Relaxed structures: AgCuZn2

One point defect at a time was put into AgCuZn2: Zn vacancy (site 2 of 2); Cu-on-Ag antisite. The perfect cell has 36 atoms. Its lattice was held, and the atoms relaxed.

AgCuZn2 (I-4m2), relaxed in r2SCAN:
{"group": "I-4m2", "cell": {"a": 3.706, "c": 8.191}, "sites": [["Ag", "2d", 0, 0.5, 0.75], ["Cu", "2a", 0, 0, 0], ["Zn", "2b", 0, 0, 0.5], ["Zn", "2c", 0, 0.5, 0.25]]}

AgCuZn2 (I-4m2), relaxed in r2SCAN+D4:
{"group": "I-4m2", "cell": {"a": 3.689, "c": 8.165}, "sites": [["Ag", "2d", 0, 0.5, 0.75], ["Cu", "2a", 0, 0, 0], ["Zn", "2b", 0, 0, 0.5], ["Zn", "2c", 0, 0.5, 0.25]]}

A neutral Zn vacancy (site 2 of 2) in AgCuZn2 (I-4m2), 36-atom cell, relaxed in r2SCAN:
{"group": "I-4m2", "cell": {"a": 11.117, "c": 8.191}, "sites": [["Ag", "2c", 0, 0.5, 0.25], ["Ag", "8h", 0.1464, 0.3536, 0.75], ["Ag", "8i", 0, 0.1625, 0.2459], ["Cu", "2b", 0, 0, 0.5], ["Cu", "8g", 0.1704, 0.1704, 0], ["Cu", "8i", 0, 0.3283, 0.4869], ["Zn", "2a", 0, 0, 0], ["Zn", "8g", 0.1662, 0.1662, 0.5], ["Zn", "8h", 0.1753, 0.3247, 0.25], ["Zn", "8i", 0, 0.1709, 0.7522], ["Zn", "8i", 0, 0.3365, 0.0088]]}

A neutral Zn vacancy (site 2 of 2) in AgCuZn2 (I-4m2), 36-atom cell, relaxed in PBEsol:
{"group": "I-4m2", "cell": {"a": 11.11, "c": 8.052}, "sites": [["Ag", "2d", 0, 0.5, 0.75], ["Ag", "8h", 0.1497, 0.3503, 0.25], ["Ag", "8i", 0, 0.1629, 0.7458], ["Cu", "2a", 0, 0, 0], ["Cu", "8g", 0.1702, 0.1702, 0.5], ["Cu", "8i", 0, 0.3285, 0.9883], ["Zn", "2b", 0, 0, 0.5], ["Zn", "8g", 0.1662, 0.1662, 0], ["Zn", "8h", 0.1738, 0.3262, 0.75], ["Zn", "8i", 0, 0.1705, 0.2523], ["Zn", "8i", 0, 0.3372, 0.5067]]}

A neutral Zn vacancy (site 2 of 2) in AgCuZn2 (I-4m2), 36-atom cell, relaxed in r2SCAN+D4:
{"group": "I-4m2", "cell": {"a": 11.067, "c": 8.165}, "sites": [["Ag", "2b", 0, 0, 0.5], ["Ag", "8g", 0.1457, 0.1457, 0], ["Ag", "8i", 0, 0.3375, 0.496], ["Cu", "2d", 0, 0.5, 0.75], ["Cu", "8h", 0.1704, 0.3296, 0.25], ["Cu", "8i", 0, 0.1715, 0.7367], ["Zn", "2c", 0, 0.5, 0.25], ["Zn", "8g", 0.1757, 0.1757, 0.5], ["Zn", "8h", 0.1662, 0.3338, 0.75], ["Zn", "8i", 0, 0.1636, 0.2591], ["Zn", "8i", 0, 0.3291, 0.0022]]}

A neutral Cu-on-Ag antisite in AgCuZn2 (I-4m2), 36-atom cell, relaxed in r2SCAN:
{"group": "I-4m2", "cell": {"a": 11.117, "c": 8.191}, "sites": [["Ag", "8h", 0.1682, 0.3318, 0.25], ["Ag", "8i", 0, 0.1659, 0.7504], ["Cu", "2a", 0, 0, 0], ["Cu", "2d", 0, 0.5, 0.75], ["Cu", "8g", 0.1665, 0.1665, 0.5], ["Cu", "8i", 0, 0.3374, 0.9952], ["Zn", "2b", 0, 0, 0.5], ["Zn", "2c", 0, 0.5, 0.25], ["Zn", "8g", 0.1669, 0.1669, 0], ["Zn", "8h", 0.161, 0.339, 0.75], ["Zn", "8i", 0, 0.1677, 0.2501], ["Zn", "8i", 0, 0.3358, 0.5033]]}

A neutral Cu-on-Ag antisite in AgCuZn2 (I-4m2), 36-atom cell, relaxed in PBEsol:
{"group": "I-4m2", "cell": {"a": 11.11, "c": 8.052}, "sites": [["Ag", "8g", 0.1679, 0.1679, 0.5], ["Ag", "8i", 0, 0.3339, 0.0003], ["Cu", "2a", 0, 0, 0], ["Cu", "2c", 0, 0.5, 0.25], ["Cu", "8h", 0.1666, 0.3334, 0.75], ["Cu", "8i", 0, 0.1627, 0.2454], ["Zn", "2b", 0, 0, 0.5], ["Zn", "2d", 0, 0.5, 0.75], ["Zn", "8g", 0.1616, 0.1616, 0], ["Zn", "8h", 0.1669, 0.3331, 0.25], ["Zn", "8i", 0, 0.1642, 0.7533], ["Zn", "8i", 0, 0.3324, 0.5002]]}

A neutral Cu-on-Ag antisite in AgCuZn2 (I-4m2), 36-atom cell, relaxed in r2SCAN+D4:
{"group": "I-4m2", "cell": {"a": 11.067, "c": 8.165}, "sites": [["Ag", "8h", 0.1682, 0.3318, 0.75], ["Ag", "8i", 0, 0.1659, 0.2504], ["Cu", "2b", 0, 0, 0.5], ["Cu", "2c", 0, 0.5, 0.25], ["Cu", "8g", 0.1665, 0.1665, 0], ["Cu", "8i", 0, 0.3373, 0.4953], ["Zn", "2a", 0, 0, 0], ["Zn", "2d", 0, 0.5, 0.75], ["Zn", "8g", 0.1669, 0.1669, 0.5], ["Zn", "8h", 0.161, 0.339, 0.25], ["Zn", "8i", 0, 0.1677, 0.7501], ["Zn", "8i", 0, 0.3358, 0.0033]]}
